Relaxed structures from a DFT study of Y on Dy's site in Dy2O3 (Ia-3)

They can include metastable forms and reference structures, such as a clean host or a free molecule. Learned potentials proposed many of the starting structures, and made any amorphous part.

A periodic cell (Dy31O48Y), relaxed in HSE06:
80
Lattice="0 0 -10.5989 0 10.5989 0 10.5989 0 0" pbc="T T T"
Dy 7.954 2.304 -10.597
O 3.8 1.37 -9.557
O 6.798 3.927 -9.558
O 1.497 6.672 -9.559
O 9.114 9.237 -9.571
O 9.569 1.483 -9.241
O 1.044 3.801 -9.231
O 6.344 6.799 -9.231
O 4.251 9.101 -9.232
O 6.671 1.042 -9.103
O 3.926 4.252 -9.104
O 9.228 6.348 -9.103
O 1.359 9.57 -9.118
Dy 5.299 2.647 -8.293
Dy 0.003 7.955 -8.296
Dy 2.984 -0.001 -7.954
Dy 2.308 5.301 -7.953
Dy 7.609 5.299 -7.953
Dy 8.293 10.596 -7.957
Dy 10.597 2.648 -7.616
Dy 5.296 7.95 -7.613
O 1.368 1.045 -6.799
O 9.228 4.254 -6.801
O 3.928 6.344 -6.8
O 6.67 9.555 -6.802
O 4.252 1.497 -6.674
O 6.343 3.801 -6.674
O 1.042 6.798 -6.673
O 9.554 9.1 -6.675
O 9.1 1.369 -6.349
O 1.497 3.927 -6.348
O 6.797 6.671 -6.348
O 3.799 9.228 -6.347
Dy 5.298 0 -5.303
Dy 2.648 2.308 -5.3
Dy 7.949 2.989 -5.304
Dy -0.001 5.298 -5.302
Dy 5.299 5.299 -5.302
Dy 2.647 7.609 -5.301
Dy 7.949 8.29 -5.302
Dy -0.001 10.598 -5.301
O 6.798 1.37 -4.256
O 3.8 3.928 -4.257
O 9.101 6.67 -4.256
O 1.498 9.229 -4.253
O 1.042 1.498 -3.929
O 9.553 3.799 -3.93
O 4.253 6.797 -3.93
O 6.343 9.102 -3.931
O 3.927 1.043 -3.802
O 6.669 4.253 -3.803
O 1.368 6.345 -3.802
O 9.228 9.554 -3.804
Dy 5.298 2.648 -2.991
Dy 10.597 7.951 -2.988
Dy 2.987 5.298 -2.651
Dy 8.288 5.299 -2.652
Dy 2.304 0.004 -2.647
Dy 7.612 10.597 -2.65
Dy 10.594 2.644 -2.308
Dy 5.298 7.95 -2.312
O 9.236 1.03 -1.487
O 1.367 4.251 -1.501
O 6.669 6.345 -1.5
O 3.925 9.556 -1.501
O 6.347 1.499 -1.372
O 4.253 3.801 -1.373
O 9.553 6.797 -1.373
O 1.029 9.115 -1.363
O 1.482 1.36 -1.032
O 9.098 3.926 -1.046
O 3.798 6.671 -1.046
O 6.796 9.228 -1.047
Dy 5.298 0.001 -0.003
Y 10.597 0.001 -0.003
Dy 2.646 2.986 -0.004
Dy 5.298 5.299 -0.002
Dy 10.597 5.298 -0.002
Dy 7.951 7.612 -0.002
Dy 2.643 8.293 -0.005

A periodic cell (Dy31O48Y, charge -2), relaxed in HSE06:
80
Lattice="0 0 -10.5989 0 10.5989 0 10.5989 0 0" pbc="T T T"
Dy 0.011 5.254 -10.591
O 6.806 3.927 -9.553
O 1.518 6.644 -9.552
O 3.776 1.376 -9.525
O 9.088 9.21 -9.467
O 9.542 1.471 -9.26
O 1.084 3.767 -9.225
O 6.321 6.801 -9.231
O 4.229 9.106 -9.214
O 6.653 1.049 -9.091
O 3.939 4.253 -9.108
O 9.249 6.337 -9.133
O 1.35 9.533 -9.13
Dy 5.3 2.652 -8.286
Dy 0.001 7.941 -8.298
Dy 7.614 5.338 -7.987
Dy 2.967 10.585 -7.957
Dy 8.287 10.598 -7.957
Dy 2.324 5.291 -7.948
Dy 10.594 2.644 -7.643
Dy 5.297 7.947 -7.62
O 1.384 1.075 -6.833
O 9.235 4.268 -6.824
O 3.928 6.338 -6.789
O 6.661 9.556 -6.8
O 4.261 1.493 -6.67
O 6.347 3.812 -6.682
O 1.056 6.798 -6.673
O 9.57 9.091 -6.691
O 9.115 1.387 -6.38
O 6.795 6.674 -6.355
O 1.502 3.93 -6.349
O 3.786 9.226 -6.333
Dy 0.019 0.002 -5.347
Dy 5.324 0.001 -5.276
Dy 2.661 2.315 -5.31
Dy 7.956 2.981 -5.312
Dy 0.009 5.325 -5.285
Dy 5.313 5.304 -5.296
Dy 2.622 7.606 -5.263
Dy 7.947 8.312 -5.308
O 6.81 1.369 -4.289
O 3.821 3.919 -4.262
O 9.092 6.69 -4.279
O 1.477 9.241 -4.264
O 1.058 1.51 -3.956
O 9.195 9.667 -3.98
O 9.565 3.8 -3.948
O 4.254 6.787 -3.927
O 6.331 9.084 -3.91
O 3.936 1.048 -3.803
O 6.683 4.246 -3.814
O 1.378 6.312 -3.799
Dy 5.346 2.613 -2.995
Dy 10.441 8.078 -2.91
Dy 2.99 5.288 -2.654
Dy 8.32 5.293 -2.662
Dy 2.311 10.591 -2.659
Dy 7.699 10.432 -2.523
Dy 0.008 2.643 -2.322
Dy 5.301 7.938 -2.289
O 9.219 1.133 -1.522
O 1.396 4.221 -1.494
O 6.699 6.322 -1.517
O 3.919 9.562 -1.509
O 6.346 1.468 -1.36
O 4.276 3.777 -1.374
O 9.676 6.62 -1.414
O 1.142 9.079 -1.391
O 1.48 1.341 -1.068
O 9.1 3.91 -1.039
O 3.81 6.653 -1.045
O 6.629 9.187 -0.933
Dy 8.086 7.691 -0.168
Y 10.485 10.476 -0.125
Dy 5.263 0.01 0.001
Dy 7.95 2.302 -0.009
Dy 2.653 2.958 -0.016
Dy 5.333 5.315 -0.001
Dy 2.652 8.279 -0.003

A periodic cell (Dy31O48Y, charge +1, net moment 1 μB), relaxed in HSE06:
80
Lattice="0 0 -10.5989 0 10.5989 0 10.5989 0 0" pbc="T T T"
Dy 5.296 0.018 -10.597
Dy 0.009 5.296 -10.597
Y 10.573 0.069 -10.538
Dy 2.718 8.254 -10.53
O 3.796 1.372 -9.555
O 6.803 3.93 -9.556
O 1.506 6.67 -9.551
O 9.117 9.259 -9.573
O 9.559 1.503 -9.233
O 1.043 3.798 -9.237
O 6.343 6.808 -9.235
O 4.272 9.103 -9.215
O 6.668 1.045 -9.11
O 3.928 4.256 -9.112
O 9.228 6.358 -9.114
O 1.371 9.565 -9.139
Dy 5.301 2.657 -8.292
Dy 0.001 7.955 -8.3
Dy 2.314 5.297 -7.952
Dy 7.61 5.304 -7.956
Dy 2.991 0.01 -7.946
Dy 8.284 0.005 -7.948
Dy 0.001 2.656 -7.611
Dy 5.304 7.944 -7.598
O 1.368 1.042 -6.804
O 9.227 4.251 -6.812
O 3.925 6.347 -6.796
O 6.669 9.561 -6.802
O 4.255 1.503 -6.673
O 6.342 3.805 -6.673
O 1.044 6.808 -6.674
O 9.558 9.106 -6.676
O 1.501 3.927 -6.359
O 9.103 1.37 -6.346
O 6.799 6.674 -6.349
O 3.79 9.235 -6.336
Dy 5.312 0.005 -5.314
Dy 10.591 0.014 -5.306
Dy 2.655 2.33 -5.322
Dy 7.947 2.991 -5.31
Dy 0.001 5.282 -5.325
Dy 5.303 5.303 -5.304
Dy 2.66 7.602 -5.3
Dy 7.933 8.3 -5.313
O 6.8 1.374 -4.255
O 3.808 3.929 -4.258
O 9.091 6.661 -4.278
O 1.502 9.228 -4.183
O 1.058 1.514 -3.94
O 9.554 3.796 -3.935
O 4.253 6.794 -3.926
O 6.335 9.106 -3.93
O 3.931 1.053 -3.798
O 6.681 4.265 -3.799
O 1.367 6.325 -3.825
O 9.221 9.555 -3.82
Dy 10.558 7.903 -3.089
Dy 5.316 2.667 -2.996
Dy 2.359 0.064 -2.701
Dy 2.989 5.293 -2.653
Dy 8.287 5.298 -2.661
Dy 7.609 10.596 -2.649
Dy 10.59 2.648 -2.316
Dy 5.294 7.945 -2.313
O 9.241 1.03 -1.477
O 1.369 4.235 -1.504
O 6.69 6.358 -1.504
O 3.856 9.537 -1.485
O 6.343 1.502 -1.376
O 4.256 3.796 -1.376
O 9.604 6.858 -1.373
O 0.98 8.993 -1.326
O 9.098 3.944 -1.051
O 1.492 1.314 -1.044
O 3.813 6.662 -1.039
O 6.769 9.235 -1.047
Dy 7.94 2.317 -0.005
Dy 2.654 2.986 -0.002
Dy 5.314 5.291 -0.007
Dy 7.946 7.631 0

A periodic cell (Dy31O48Y, charge +2), relaxed in DD-RSH-CAM:
80
Lattice="0 0 -10.5989 0 10.5989 0 10.5989 0 0" pbc="T T T"
Dy 0.007 5.288 -10.593
Dy 2.959 8.066 -10.511
O 1.328 9.499 -9.663
O 3.802 1.374 -9.579
O 9.096 9.307 -9.551
O 6.793 3.937 -9.546
O 1.532 6.659 -9.517
O 9.472 1.581 -9.217
O 1.041 3.794 -9.223
O 6.311 6.802 -9.242
O 4.289 9.12 -9.168
O 6.652 1.059 -9.118
O 3.927 4.263 -9.127
O 9.223 6.382 -9.097
Dy 10.565 7.926 -8.354
Dy 5.297 2.668 -8.298
Dy 3.059 0.052 -7.953
Dy 8.26 0.028 -7.92
Dy 2.32 5.283 -7.93
Dy 7.602 5.304 -7.948
Dy 10.587 2.658 -7.597
Dy 5.315 7.93 -7.569
O 1.353 0.949 -6.879
O 9.219 4.256 -6.812
O 3.916 6.356 -6.779
O 6.671 9.555 -6.789
O 4.231 1.464 -6.71
O 6.339 3.799 -6.681
O 1.036 6.832 -6.687
O 9.588 9.107 -6.696
O 9.131 1.359 -6.307
O 1.484 3.902 -6.345
O 6.813 6.669 -6.338
O 3.764 9.242 -6.342
Dy 2.645 2.301 -5.319
Dy 7.946 2.991 -5.309
Dy 5.299 5.293 -5.31
Dy 10.596 5.298 -5.339
Dy 2.639 7.621 -5.277
Dy 7.961 8.3 -5.327
Dy 0.015 10.583 -5.273
Dy 5.3 10.588 -5.304
O 6.777 1.37 -4.28
O 3.804 3.897 -4.294
O 9.129 6.693 -4.252
O 9.548 3.828 -3.955
O 6.354 9.101 -3.958
O 1.502 9.209 -4.005
O 1.075 1.496 -3.942
O 4.242 6.78 -3.948
O 3.919 1.033 -3.797
O 6.676 4.261 -3.801
O 1.352 6.329 -3.816
O 9.239 9.533 -3.789
Dy 5.304 2.656 -3.017
Dy 10.524 7.855 -3.032
Dy 7.589 0.006 -2.684
Dy 2.989 5.253 -2.695
Dy 8.287 5.3 -2.658
Dy 2.39 0.079 -2.605
Dy 10.598 2.698 -2.36
Dy 5.336 7.923 -2.366
O 9.183 1.107 -1.547
O 1.366 4.264 -1.501
O 6.707 6.359 -1.499
O 3.901 9.463 -1.472
O 6.322 1.494 -1.393
O 4.247 3.768 -1.395
O 9.583 6.838 -1.348
O 9.098 3.953 -1.058
O 3.88 6.58 -1.122
O 6.79 9.238 -1.075
O 1.417 1.37 -1.043
O 1.095 9.119 -0.467
Dy 5.318 0.012 -0.015
Y 10.377 0.247 -0.005
Dy 7.876 2.368 -0.027
Dy 2.64 2.998 -0.008
Dy 5.342 5.247 -0.039
Dy 7.93 7.644 0

A periodic cell (Dy31O48Y), relaxed in DD-RSH-CAM:
80
Lattice="0 0 -10.5989 0 10.5989 0 10.5989 0 0" pbc="T T T"
Dy 7.957 2.302 -10.596
O 3.802 1.371 -9.555
O 6.797 3.925 -9.556
O 1.495 6.674 -9.557
O 9.123 9.24 -9.577
O 9.574 1.474 -9.244
O 1.046 3.804 -9.23
O 6.346 6.798 -9.23
O 4.247 9.103 -9.232
O 6.674 1.044 -9.105
O 3.925 4.25 -9.106
O 9.228 6.352 -9.105
O 1.356 9.575 -9.127
Dy 5.3 2.647 -8.292
Dy 0.005 7.958 -8.298
Dy 2.982 0 -7.955
Dy 2.308 5.301 -7.953
Dy 7.61 5.299 -7.954
Dy 8.295 10.594 -7.961
Dy 10.597 2.647 -7.618
Dy 5.296 7.951 -7.614
O 1.369 1.047 -6.797
O 9.227 4.252 -6.8
O 3.926 6.346 -6.798
O 6.672 9.553 -6.802
O 4.249 1.495 -6.675
O 6.345 3.803 -6.675
O 1.044 6.798 -6.675
O 9.553 9.102 -6.677
O 9.102 1.369 -6.353
O 1.495 3.925 -6.351
O 6.795 6.672 -6.35
O 3.8 9.228 -6.35
Dy 5.298 0 -5.303
Dy 2.647 2.308 -5.299
Dy 7.949 2.989 -5.304
Dy -0.001 5.298 -5.302
Dy 5.299 5.299 -5.301
Dy 2.647 7.61 -5.301
Dy 7.949 8.29 -5.302
Dy -0.001 10.598 -5.301
O 6.796 1.37 -4.253
O 3.802 3.927 -4.254
O 9.103 6.672 -4.254
O 1.496 9.228 -4.249
O 1.043 1.496 -3.926
O 9.552 3.8 -3.928
O 4.251 6.795 -3.929
O 6.346 9.104 -3.929
O 3.925 1.044 -3.803
O 6.67 4.251 -3.805
O 1.369 6.347 -3.803
O 9.226 9.552 -3.806
Dy 5.298 2.647 -2.99
Dy 10.597 7.953 -2.986
Dy 2.986 5.298 -2.65
Dy 8.288 5.298 -2.652
Dy 2.302 0.005 -2.644
Dy 7.614 10.597 -2.648
Dy 10.593 2.64 -2.305
Dy 5.297 7.951 -2.312
O 9.24 1.024 -1.478
O 1.368 4.247 -1.5
O 6.67 6.347 -1.497
O 3.923 9.554 -1.499
O 6.351 1.497 -1.373
O 4.251 3.802 -1.373
O 9.551 6.794 -1.374
O 1.023 9.124 -1.36
O 1.474 1.357 -1.026
O 9.1 3.924 -1.048
O 3.799 6.673 -1.048
O 6.794 9.227 -1.048
Dy 5.299 0.001 -0.003
Y 10.597 0.001 -0.003
Dy 2.645 2.984 -0.004
Dy 5.298 5.299 -0.001
Dy 10.597 5.298 -0.002
Dy 7.952 7.614 -0.003
Dy 2.64 8.296 -0.007

A periodic cell (Dy31O48Y, charge -2), relaxed in DD-RSH-CAM:
80
Lattice="0 0 -10.5989 0 10.5989 0 10.5989 0 0" pbc="T T T"
Dy 0.01 5.253 -10.591
Dy 5.331 5.314 -10.598
O 6.805 3.926 -9.551
O 1.516 6.647 -9.551
O 3.781 1.378 -9.523
O 9.094 9.212 -9.47
O 9.544 1.467 -9.259
O 1.086 3.772 -9.223
O 6.321 6.798 -9.228
O 4.226 9.109 -9.213
O 6.656 1.049 -9.094
O 3.938 4.25 -9.107
O 9.247 6.341 -9.136
O 1.351 9.535 -9.134
Dy 5.303 2.653 -8.285
Dy 0.001 7.941 -8.3
Dy 7.614 5.337 -7.986
Dy 2.968 10.587 -7.957
Dy 8.289 10.597 -7.957
Dy 2.324 5.294 -7.948
Dy 10.596 2.644 -7.641
Dy 5.295 7.946 -7.62
O 1.387 1.077 -6.828
O 9.236 4.266 -6.824
O 3.927 6.339 -6.784
O 6.661 9.552 -6.8
O 4.258 1.494 -6.672
O 6.348 3.816 -6.682
O 1.058 6.796 -6.675
O 9.566 9.092 -6.694
O 9.118 1.388 -6.384
O 1.502 3.929 -6.351
O 6.793 6.676 -6.357
O 3.786 9.227 -6.335
Dy 0.019 0.002 -5.347
Dy 5.323 0.003 -5.279
Dy 2.662 2.316 -5.307
Dy 7.955 2.98 -5.315
Dy 0.012 5.322 -5.286
Dy 5.315 5.306 -5.294
Dy 2.623 7.605 -5.263
Dy 7.945 8.311 -5.304
O 6.806 1.372 -4.289
O 3.825 3.919 -4.261
O 9.098 6.689 -4.283
O 1.473 9.238 -4.26
O 1.058 1.507 -3.954
O 9.195 9.671 -3.987
O 9.562 3.801 -3.948
O 4.252 6.785 -3.925
O 6.327 9.089 -3.912
O 3.935 1.05 -3.804
O 6.685 4.244 -3.816
O 1.381 6.312 -3.803
Dy 5.346 2.615 -2.996
Dy 10.434 8.078 -2.909
Dy 2.989 5.286 -2.654
Dy 8.321 5.296 -2.664
Dy 2.309 10.591 -2.659
Dy 7.7 10.425 -2.523
Dy 0.007 2.643 -2.32
Dy 5.305 7.936 -2.289
O 9.22 1.13 -1.516
O 1.397 4.216 -1.491
O 6.698 6.318 -1.511
O 3.915 9.558 -1.509
O 6.349 1.465 -1.363
O 4.274 3.777 -1.373
O 9.68 6.613 -1.414
O 1.14 9.085 -1.389
O 1.476 1.342 -1.066
O 9.101 3.906 -1.043
O 3.81 6.653 -1.048
O 6.622 9.187 -0.929
Dy 8.087 7.691 -0.175
Y 10.491 10.482 -0.118
Dy 5.262 0.01 0
Dy 7.95 2.3 -0.01
Dy 2.653 2.959 -0.013
Dy 2.652 8.28 -0.004

A periodic cell (Dy31O48Y, charge +1, net moment 1 μB), relaxed in DD-RSH-CAM:
80
Lattice="0 0 -10.5989 0 10.5989 0 10.5989 0 0" pbc="T T T"
Y 10.573 0.089 -10.522
Dy 2.735 8.256 -10.52
O 3.802 1.372 -9.552
O 6.801 3.931 -9.555
O 1.499 6.675 -9.556
O 9.126 9.257 -9.578
O 9.556 1.507 -9.227
O 1.047 3.801 -9.237
O 6.343 6.807 -9.233
O 4.276 9.11 -9.211
O 6.671 1.048 -9.11
O 3.926 4.256 -9.116
O 9.23 6.363 -9.118
O 1.375 9.564 -9.145
Dy 5.301 2.66 -8.293
Dy 0.003 7.958 -8.296
Dy 2.314 5.303 -7.955
Dy 7.613 5.309 -7.958
Dy 2.989 0.01 -7.943
Dy 8.287 0.002 -7.948
Dy 0.003 2.657 -7.61
Dy 5.303 7.944 -7.599
O 1.37 1.043 -6.8
O 9.227 4.249 -6.811
O 3.923 6.35 -6.792
O 6.672 9.559 -6.8
O 4.254 1.502 -6.675
O 6.344 3.81 -6.677
O 1.045 6.806 -6.674
O 9.556 9.108 -6.677
O 1.498 3.929 -6.363
O 6.794 6.676 -6.352
O 9.107 1.369 -6.347
O 3.795 9.237 -6.334
Dy 5.314 0.008 -5.313
Dy 10.596 0.009 -5.305
Dy 2.655 2.333 -5.322
Dy 7.947 2.993 -5.311
Dy 0 5.282 -5.325
Dy 5.303 5.303 -5.303
Dy 2.654 7.608 -5.299
Dy 7.933 8.298 -5.317
O 6.8 1.376 -4.254
O 3.811 3.928 -4.259
O 9.087 6.658 -4.279
O 1.499 9.227 -4.159
O 1.062 1.512 -3.941
O 9.553 3.794 -3.935
O 4.247 6.793 -3.926
O 6.336 9.108 -3.93
O 3.935 1.06 -3.806
O 6.679 4.26 -3.805
O 1.367 6.323 -3.827
O 9.216 9.55 -3.824
Dy 10.543 7.888 -3.094
Dy 5.317 2.669 -2.993
Dy 2.376 0.077 -2.707
Dy 2.99 5.288 -2.654
Dy 8.284 5.29 -2.659
Dy 7.608 -0.001 -2.649
Dy 10.593 2.648 -2.316
Dy 5.294 7.946 -2.314
O 9.242 1.03 -1.472
O 1.372 4.231 -1.501
O 6.687 6.357 -1.507
O 3.854 9.533 -1.48
O 6.348 1.502 -1.376
O 4.255 3.798 -1.376
O 9.589 6.838 -1.382
O 0.951 8.976 -1.303
O 9.099 3.935 -1.055
O 6.769 9.233 -1.052
O 1.493 1.309 -1.049
O 3.813 6.662 -1.041
Dy 5.3 0.019 -0.002
Dy 7.939 2.318 -0.005
Dy 2.655 2.985 -0.003
Dy 0.003 5.295 -0.005
Dy 5.315 5.294 -0.008
Dy 7.946 7.626 -0.006
